Relaxed structures: GaNbO4

Films of GaNbO4 with (010) faces were cut to different thicknesses. Each has the bulk's composition, and bare surfaces. Indices refer to the conventional cell of the ordered crystal (Pnc2). The in-plane lattice was held at the bulk's, and all atoms relaxed.

GaNbO4 (Pnc2), relaxed in HSE06 (VASP):
{"group": "Pnc2", "cell": {"a": 4.911, "b": 4.645, "c": 5.579}, "sites": [["Ga", "2a", 0, 0, 0.0002], ["Nb", "2b", 0.5, 0, 0.3635], ["O", "4c", 0.1815, 0.2274, 0.2799], ["O", "4c", 0.3275, 0.7254, 0.5558]]}

The (010) surface of GaNbO4 (Pnc2), 4.7 Å film, relaxed in HSE06 (VASP):
12
Lattice="5.5801 0 0 0 4.9116 0 0 0 17.4585" pbc="T T F"
O 2.513 3.483 6.329
O 0.806 1.248 6.698
Nb 1.884 2.517 7.558
Ga 5.265 0.352 7.812
O 3.536 1.157 8.1
O 0.142 3.522 8.205
O 2.932 3.522 9.254
O 0.746 1.157 9.359
Ga 2.475 0.352 9.646
Nb 4.674 2.517 9.9
O 3.596 1.248 10.76
O 5.303 3.483 11.129

The (010) surface of GaNbO4 (Pnc2), 4.7 Å film, relaxed in PBEsol (Quantum ESPRESSO):
12
Lattice="5.565 0 0 0 4.9176 0 0 0 17.4585" pbc="T T F"
O 2.507 3.504 6.325
O 0.801 1.244 6.681
Nb 1.882 2.518 7.562
Ga 5.257 0.352 7.821
O 3.518 1.159 8.089
O 0.144 3.517 8.206
O 2.926 3.517 9.252
O 0.735 1.159 9.37
Ga 2.474 0.352 9.638
Nb 4.664 2.518 9.896
O 3.584 1.244 10.778
O 5.289 3.504 11.134

The (010) surface of GaNbO4 (Pnc2), 4.7 Å film, relaxed in r2SCAN (VASP):
12
Lattice="5.5852 0 0 0 4.9218 0 0 0 17.4585" pbc="T T F"
O 2.524 3.508 6.322
O 0.804 1.246 6.681
Nb 1.888 2.523 7.552
Ga 5.27 0.353 7.816
O 3.534 1.153 8.098
O 0.138 3.523 8.2
O 2.931 3.523 9.258
O 0.742 1.153 9.361
Ga 2.478 0.353 9.643
Nb 4.68 2.523 9.907
O 3.597 1.246 10.778
O 5.317 3.508 11.136

The (010) surface of GaNbO4 (Pnc2), 7.0 Å film, relaxed in HSE06 (VASP):
18
Lattice="5.5801 0 0 0 4.9116 0 0 0 19.7867" pbc="T T F"
O 2.352 3.269 6.117
O 0.451 1.141 6.418
Nb 1.568 2.355 7.317
Ga 0.069 0.094 7.85
O 0.113 3.252 8.293
O 1.66 0.768 8.628
O 2.975 3.229 8.807
O 4.351 0.832 8.893
Ga 2.727 0 9.893
Nb 4.262 2.456 9.893
O 4.351 4.079 10.894
O 2.975 1.683 10.98
O 1.66 4.143 11.159
O 0.113 1.66 11.494
Ga 0.069 4.817 11.936
Nb 1.568 2.557 12.469
O 0.451 3.77 13.369
O 2.352 1.643 13.67

The (010) surface of GaNbO4 (Pnc2), 7.0 Å film, relaxed in PBEsol (Quantum ESPRESSO):
18
Lattice="5.565 0 0 0 4.9176 0 0 0 19.7867" pbc="T T F"
O 2.222 3.45 6.13
O 0.456 1.186 6.409
Nb 1.566 2.411 7.335
Ga 0.115 0.104 7.838
O 0.106 3.261 8.33
O 1.681 0.79 8.634
O 2.971 3.231 8.789
O 4.356 0.83 8.883
Ga 2.75 0 9.893
Nb 4.278 2.459 9.893
O 4.356 4.087 10.903
O 2.971 1.687 10.997
O 1.681 4.127 11.153
O 0.106 1.656 11.457
Ga 0.115 4.814 11.949
Nb 1.566 2.506 12.452
O 0.456 3.732 13.377
O 2.222 1.467 13.657

The (010) surface of GaNbO4 (Pnc2), 7.0 Å film, relaxed in r2SCAN (VASP):
18
Lattice="5.5852 0 0 0 4.9218 0 0 0 19.7867" pbc="T T F"
O 2.303 3.389 6.123
O 0.462 1.174 6.407
Nb 1.581 2.396 7.323
Ga 0.088 0.108 7.842
O 0.114 3.267 8.313
O 1.655 0.787 8.645
O 2.985 3.243 8.803
O 4.343 0.829 8.875
Ga 2.743 0 9.893
Nb 4.294 2.461 9.893
O 4.343 4.093 10.912
O 2.985 1.678 10.983
O 1.655 4.135 11.142
O 0.114 1.655 11.473
Ga 0.088 4.814 11.945
Nb 1.581 2.526 12.463
O 0.462 3.748 13.379
O 2.303 1.533 13.664

The (010) surface of GaNbO4 (Pnc2), 9.3 Å film, relaxed in HSE06 (VASP):
24
Lattice="5.5801 0 0 0 4.9116 0 0 0 22.1149" pbc="T T F"
O 2.646 3.36 5.885
O 1.053 1.099 6.378
Nb 2.184 2.356 7.152
Ga 5.462 0.323 7.506
O 3.885 1.333 7.645
O 0.181 3.455 7.905
O 2.973 3.452 8.766
O 0.668 1.135 9.099
Nb 4.533 2.65 9.278
Ga 1.814 0.406 10.383
O 3.544 1.211 10.353
O 4.928 3.778 10.679
O 2.138 3.778 11.436
Ga 4.604 0.406 11.732
O 0.754 1.211 11.762
Nb 1.743 2.65 12.837
O 3.458 1.135 13.016
O 0.183 3.452 13.349
O 2.971 3.455 14.21
O 1.095 1.333 14.47
Ga 2.672 0.323 14.609
Nb 4.974 2.356 14.963
O 3.843 1.099 15.737
O 5.436 3.36 16.23

The (010) surface of GaNbO4 (Pnc2), 9.3 Å film, relaxed in PBEsol (Quantum ESPRESSO):
24
Lattice="5.565 0 0 0 4.9176 0 0 0 22.1149" pbc="T T F"
O 2.597 3.418 5.958
O 1.011 1.122 6.349
Nb 2.117 2.369 7.207
Ga 5.435 0.316 7.504
O 3.847 1.338 7.676
O 0.192 3.446 7.898
O 2.944 3.479 8.827
O 0.715 1.144 9.068
Nb 4.518 2.63 9.291
Ga 1.856 0.358 10.336
O 3.581 1.193 10.382
O 4.967 3.774 10.675
O 2.185 3.774 11.44
O 0.799 1.193 11.733
Ga 4.639 0.358 11.779
Nb 1.736 2.63 12.824
O 3.497 1.144 13.047
O 0.161 3.479 13.288
O 2.974 3.446 14.217
O 1.064 1.338 14.439
Ga 2.652 0.316 14.611
Nb 4.9 2.369 14.908
O 3.794 1.122 15.766
O 5.379 3.418 16.157

The (010) surface of GaNbO4 (Pnc2), 9.3 Å film, relaxed in r2SCAN (VASP):
24
Lattice="5.5852 0 0 0 4.9218 0 0 0 22.1149" pbc="T T F"
O 2.615 3.422 5.942
O 1.019 1.121 6.343
Nb 2.135 2.367 7.183
Ga 5.454 0.319 7.495
O 3.867 1.334 7.663
O 0.182 3.454 7.895
O 2.957 3.479 8.817
O 0.718 1.134 9.061
Nb 4.531 2.641 9.291
Ga 1.856 0.364 10.339
O 3.587 1.194 10.382
O 4.983 3.78 10.677
O 2.19 3.78 11.437
O 0.794 1.194 11.733
Ga 4.649 0.364 11.776
Nb 1.739 2.641 12.824
O 3.51 1.134 13.054
O 0.164 3.479 13.297
O 2.974 3.454 14.22
O 1.074 1.334 14.452
Ga 2.661 0.319 14.62
Nb 4.928 2.367 14.932
O 3.811 1.121 15.771
O 5.408 3.422 16.172
